Relaxed structures: In2PBr

In In2PBr, every In atom was replaced by Al or Ga. Each began in the structure of In2PBr, and the atoms and the lattice relaxed within its symmetry.

In2PBr (P-6m2), unstable to distortion according to a learned potential, relaxed in rev-vdW-DF2 (VASP):
{"group": "P-6m2", "cell": {"a": 4.185, "c": 18.79}, "sites": [["Br", "2h", "1/3", "2/3", 0.2032], ["In", "2g", 0, 0, 0.1114], ["In", "2h", "1/3", "2/3", 0.4023], ["P", "2g", 0, 0, 0.3703]]}
